Relaxed structures: ScIn6AlN8

In ScIn6AlN8, one In atom in 12 (site 2 of 3) was replaced by Cd or Pb. All runs used one cell of 32 atoms, in which the atoms and the lattice relaxed.

ScIn6AlN8 (C2/m), relaxed in PBE0:
{"group": "C2/m", "cell": {"a": 21.116, "b": 3.221, "c": 5.578, "beta": 95.08}, "sites": [["Al", "2a", 0, 0, 0], ["In", "4i", 0.121, 0.5, 0.8746], ["In", "4i", 0.1218, 0, 0.3712], ["In", "4i", 0.2497, 0, 0.7502], ["N", "4i", 0.0551, 0.5, 0.1729], ["N", "4i", 0.0566, 0, 0.6962], ["N", "4i", 0.1851, 0.5, 0.5599], ["N", "4i", 0.1863, 0, 0.0639], ["Sc", "2d", 0, 0.5, 0.5]]}

ScIn6AlN8 (C2/m), relaxed in HSE06:
{"group": "C2/m", "cell": {"a": 21.12, "b": 3.221, "c": 5.579, "beta": 95.08}, "sites": [["Al", "2a", 0, 0, 0], ["In", "4i", 0.121, 0.5, 0.8746], ["In", "4i", 0.1218, 0, 0.3712], ["In", "4i", 0.2497, 0, 0.7502], ["N", "4i", 0.0551, 0.5, 0.1728], ["N", "4i", 0.0566, 0, 0.6962], ["N", "4i", 0.1851, 0.5, 0.5599], ["N", "4i", 0.1863, 0, 0.0639], ["Sc", "2d", 0, 0.5, 0.5]]}

Cd substituting for In (site 2 of 3) in ScIn6AlN8 (C2/m), 1 in 12, spin-polarized, relaxed in r2SCAN:
32
Lattice="-0.4943 -3.2301 5.5739 -0.4953 3.2285 5.5728 -10.6359 1.6163 -0.0023" pbc="T T T"
In -5.432 0.001 1.393
N -1.343 0.001 1.68
In -8.227 1.619 2.065
N -4.118 1.578 2.475
N -6.97 0.002 3.12
In -2.87 0 3.505
N -9.794 1.61 3.884
In -5.693 -1.614 4.178
In -5.694 1.614 4.178
N -1.57 -1.624 4.622
N -1.569 1.624 4.62
In -8.49 0.001 4.877
In -8.518 3.23 4.871
N -4.385 -0.001 5.175
N -4.434 3.228 5.214
Al -0.503 -3.227 5.571
Al -11.13 1.612 5.578
N -7.233 -1.651 5.903
N -7.234 1.654 5.901
In -3.14 -1.612 6.273
In -3.138 1.611 6.271
N -10.045 0.003 6.536
N -10.056 3.227 6.54
Cd -5.928 0 6.966
N -1.845 -0.002 7.26
In -8.719 1.612 7.64
N -4.612 1.648 8.047
Sc -11.376 0.002 8.357
Sc -0.742 1.612 8.356
N -7.515 -0.001 8.731
In -3.4 -0.002 9.072
N -10.283 1.621 9.455

Cd substituting for In (site 2 of 3) in ScIn6AlN8 (C2/m), 1 in 12, spin-polarized, relaxed in PBEsol:
32
Lattice="-0.4939 -3.2207 5.5601 -0.4931 3.2222 5.5611 -10.6098 1.6094 -0.002" pbc="T T T"
Al -0.005 0.001 0.002
In -5.42 -0.001 1.389
N -1.334 0.002 1.685
In -8.211 1.613 2.061
N -4.108 1.579 2.467
N -6.956 0 3.113
In -2.86 0.001 3.496
N -9.777 1.604 3.87
In -5.68 1.61 4.167
N -1.561 -1.623 4.611
N -1.556 1.617 4.612
In -8.473 0 4.864
In -8.498 3.221 4.858
N -4.376 0.001 5.165
N -4.42 3.221 5.204
Al -0.493 0.002 5.566
N -7.216 -1.647 5.889
N -7.216 1.645 5.892
In -3.128 -1.607 6.259
In -3.127 1.608 6.259
N -10.029 0.001 6.519
N -10.039 3.222 6.522
Cd -5.914 0 6.949
N -1.833 0 7.25
In -8.703 1.607 7.624
N -4.602 1.646 8.028
Sc -11.348 0.001 8.338
Sc -0.741 1.611 8.339
N -7.493 -0.002 8.707
In -3.386 0.001 9.052
N -10.262 1.616 9.423
In -6.173 1.612 9.728

Cd substituting for In (site 2 of 3) in ScIn6AlN8 (C2/m), 1 in 12, spin-polarized, relaxed in r2SCAN+rVV10:
32
Lattice="-0.4929 -3.222 5.5596 -0.4939 3.2201 5.5584 -10.6087 1.6122 -0.0025" pbc="T T T"
In -5.419 0 1.389
N -1.341 0.001 1.677
In -8.207 1.614 2.061
N -4.109 1.574 2.467
N -6.953 0.001 3.113
In -2.861 0 3.495
N -9.767 1.606 3.872
In -5.679 1.61 4.166
N -1.565 -1.619 4.61
N -1.565 1.621 4.607
In -8.465 0.001 4.864
In -8.494 3.221 4.858
N -4.375 0 5.162
N -4.422 3.221 5.201
Al -0.501 -3.219 5.558
Al -11.101 1.607 5.564
N -7.214 -1.647 5.89
N -7.215 1.649 5.887
In -3.135 -1.608 6.256
In -3.133 1.606 6.254
N -10.019 0.002 6.518
N -10.031 3.219 6.521
Cd -5.912 0 6.948
N -1.841 -0.003 7.242
In -8.697 1.607 7.621
N -4.602 1.643 8.026
Sc -11.347 0.002 8.335
Sc -0.741 1.607 8.335
N -7.493 -0.001 8.709
In -3.39 -0.002 9.048
N -10.254 1.617 9.428
In -6.172 1.61 9.725

Pb substituting for In (site 2 of 3) in ScIn6AlN8 (C2/m), 1 in 12, relaxed in r2SCAN:
32
Lattice="-0.4975 -3.2506 5.6082 -0.4966 3.2506 5.6082 -10.6661 1.6239 -0.0004" pbc="T T T"
In -5.45 -0.001 1.4
N -1.336 0.003 1.683
In -8.273 1.618 2.084
N -4.12 1.577 2.498
N -6.99 -0.001 3.144
In -2.861 0 3.531
N -9.833 1.617 3.907
In -5.711 1.625 4.206
N -1.566 1.644 4.649
N -1.571 -1.642 4.653
In -8.54 -0.001 4.896
In -8.563 3.249 4.902
N -4.389 0 5.202
N -4.449 3.248 5.249
Al -11.161 1.619 5.619
N -7.268 -1.673 5.933
N -7.264 1.672 5.932
In -3.125 -1.632 6.31
In -3.122 1.631 6.309
N -10.07 0.009 6.58
N -10.088 3.242 6.586
Pb -5.947 -0.001 7.007
N -1.851 -0.003 7.299
In -8.766 1.631 7.694
N -4.614 1.672 8.104
Sc -11.41 0.001 8.408
Sc -0.745 1.624 8.408
N -7.549 -0.002 8.802
In -3.39 -0.001 9.144
N -10.32 1.631 9.51
In -6.208 1.624 9.814
Al -1.006 0.001 11.211

Pb substituting for In (site 2 of 3) in ScIn6AlN8 (C2/m), 1 in 12, relaxed in PBEsol:
32
Lattice="-0.4972 -3.2443 5.5983 -0.4965 3.2444 5.5984 -10.6369 1.621 0.0018" pbc="T T T"
In -5.436 0 1.398
N -1.326 0.003 1.687
In -8.254 1.615 2.082
N -4.109 1.575 2.493
N -6.975 0 3.14
In -2.848 0 3.525
N -9.816 1.615 3.897
In -5.695 1.622 4.2
N -1.56 -1.637 4.646
N -1.555 1.64 4.642
In -8.521 -0.001 4.887
In -8.546 3.243 4.893
N -4.377 0.001 5.196
N -4.434 3.242 5.241
Al -11.133 1.615 5.609
N -7.251 -1.669 5.923
N -7.248 1.669 5.923
In -3.115 -1.629 6.301
In -3.11 1.628 6.3
N -10.052 0.008 6.569
N -10.071 3.238 6.575
Pb -5.933 0 6.996
N -1.839 -0.003 7.293
In -8.748 1.628 7.682
N -4.603 1.668 8.09
Sc -0.744 -1.62 8.393
Sc -0.744 1.62 8.392
N -7.531 -0.002 8.787
In -3.378 -0.001 9.129
N -10.302 1.627 9.488
In -6.192 1.621 9.798
Al -1.002 0.001 11.194

Pb substituting for In (site 2 of 3) in ScIn6AlN8 (C2/m), 1 in 12, relaxed in r2SCAN+rVV10:
32
Lattice="-0.4961 -3.2422 5.5938 -0.4954 3.242 5.5937 -10.6386 1.6199 -0.0005" pbc="T T T"
In -5.436 -0.001 1.397
N -1.335 0.003 1.681
In -8.253 1.614 2.079
N -4.11 1.573 2.491
N -6.972 -0.001 3.136
In -2.85 0 3.522
N -9.807 1.613 3.897
In -5.696 1.621 4.194
N -1.567 -1.636 4.641
N -1.561 1.641 4.637
In -8.515 -0.001 4.883
In -8.54 3.24 4.889
N -4.378 0.001 5.188
N -4.437 3.24 5.236
Al -11.133 1.613 5.603
N -7.249 -1.668 5.917
N -7.246 1.668 5.917
In -3.12 -1.628 6.293
In -3.116 1.627 6.293
N -10.044 0.009 6.563
N -10.063 3.236 6.569
Pb -5.932 -0.001 6.989
N -1.847 -0.003 7.281
In -8.744 1.626 7.675
N -4.603 1.667 8.083
Sc -0.742 -1.619 8.387
Sc -0.743 1.619 8.386
N -7.529 -0.003 8.779
In -3.38 -0.001 9.119
N -10.292 1.627 9.483
In -6.191 1.62 9.788
Al -1.002 0 11.183

Pb substituting for In (site 2 of 3) in ScIn6AlN8 (C2/m), 1 in 12, relaxed in HSE06:
32
Lattice="-0.4958 -3.2401 5.5888 -0.4969 3.239 5.5881 -10.6302 1.6215 0.0013" pbc="T T T"
In -5.431 0.001 1.395
N -1.337 0.003 1.681
In -8.241 1.615 2.076
N -4.104 1.571 2.492
N -6.963 0.002 3.131
In -2.856 0 3.52
N -9.797 1.613 3.888
In -5.694 1.621 4.192
N -1.569 -1.64 4.635
N -1.565 1.643 4.631
In -8.512 0.001 4.881
In -8.536 3.24 4.886
N -4.374 0 5.184
N -4.439 3.239 5.231
Al -11.124 1.616 5.601
N -7.245 -1.668 5.913
N -7.243 1.669 5.912
In -3.115 -1.626 6.288
In -3.113 1.625 6.288
N -10.031 0.009 6.563
N -10.053 3.235 6.57
Pb -5.928 0 6.983
N -1.852 -0.003 7.278
In -8.733 1.626 7.667
N -4.6 1.666 8.08
Sc -11.373 0.003 8.38
Sc -0.744 1.617 8.379
N -7.527 -0.001 8.772
In -3.385 -0.001 9.112
N -10.282 1.629 9.47
In -6.19 1.619 9.78
Al -1.006 -0.001 11.172
